Relaxed structures: YSeF

One point defect at a time was put into YSeF: Se vacancy; Y vacancy; H interstitial. The perfect cell has 24 atoms. Its lattice was held, and the atoms relaxed.

A neutral Se vacancy in YSeF (Pnma), 24-atom cell, relaxed in PBEsol (Quantum ESPRESSO):
23
Lattice="0 4.0524 5.5591 0 -4.0524 5.5591 11.3871 0 0" pbc="T T T"
F 6.338 -1.008 2.651
Se 9.46 -1.019 2.692
Y 7.336 1.013 2.693
Y 4.016 -1.017 2.867
F 5.006 1.013 2.904
F 10.785 1.013 5.254
Se 7.636 -3.039 5.476
F 10.754 -3.039 5.465
Y 9.74 -1.009 5.47
Se 7.642 1.013 5.478
Y 9.74 3.035 5.47
Se 3.757 -1.015 5.644
Y 1.675 1.013 5.618
Se 3.757 3.041 5.644
Y 1.675 -3.039 5.678
F 0.656 -1.01 5.767
F 0.656 3.036 5.767
F 6.338 -1.018 8.211
Se 9.46 -1.007 8.251
Y 7.347 1.013 8.258
Y 4.016 -1.009 8.426
Se 1.902 1.013 8.43
F 5.042 1.013 8.471

A neutral Y vacancy in YSeF (Pnma), 24-atom cell, relaxed in PBEsol (Quantum ESPRESSO) (doubtful: the cell, or its vacuum, may be too small for this result):
23
Lattice="0 4.0524 5.5591 0 -4.0524 5.5591 11.3871 0 0" pbc="T T T"
F 4.949 1.013 2.343
Se 9.354 -1.016 2.679
Y 7.264 1.013 2.695
Y 3.932 -1.011 2.849
F 6.246 -1.008 2.781
Se 1.97 1.013 2.919
F 10.638 -3.039 5.154
F 10.644 1.013 5.184
Se 7.574 -3.039 5.506
Y 9.866 -1.086 5.46
Se 7.635 1.013 5.503
Y 9.866 3.112 5.46
Se 4.282 -0.176 5.627
Se 4.282 2.202 5.627
Y 1.483 1.013 5.69
F 0.618 -0.92 5.88
F 0.618 2.946 5.88
Se 9.354 -1.01 8.238
F 6.246 -1.018 8.34
Y 7.257 1.013 8.302
Y 3.932 -1.015 8.408
Se 1.99 1.013 8.462
F 4.981 1.013 8.814

A neutral H interstitial in YSeF (Pnma), 24-atom cell, spin-polarized, relaxed in PBEsol (Quantum ESPRESSO):
25
Lattice="0 4.0524 5.5591 0 -4.0524 5.5591 11.3871 0 0" pbc="T T T"
F 6.375 -1.01 2.581
Y 4.069 -0.964 2.738
Se 9.501 -1.027 2.752
Y 7.414 1.008 2.755
Se 1.865 1.008 2.85
F 5.133 1.008 3.104
Se 7.655 -3.045 5.519
F 10.791 -3.045 5.53
Y 9.777 -1.034 5.53
Se 3.864 -0.915 5.536
Se 7.677 1.008 5.522
F 10.77 1.008 5.529
Se 3.864 2.931 5.536
Y 9.777 3.049 5.53
Y 1.783 -3.045 5.62
F 0.724 -1.028 5.625
Y 1.674 1.008 5.626
F 0.724 3.044 5.625
H 3.752 -3.045 6.647
F 6.375 -1.026 8.14
Y 4.069 -1.072 8.297
Se 9.501 -1.009 8.311
Y 7.369 1.008 8.289
Se 1.98 1.008 8.388
F 5.062 1.008 8.434
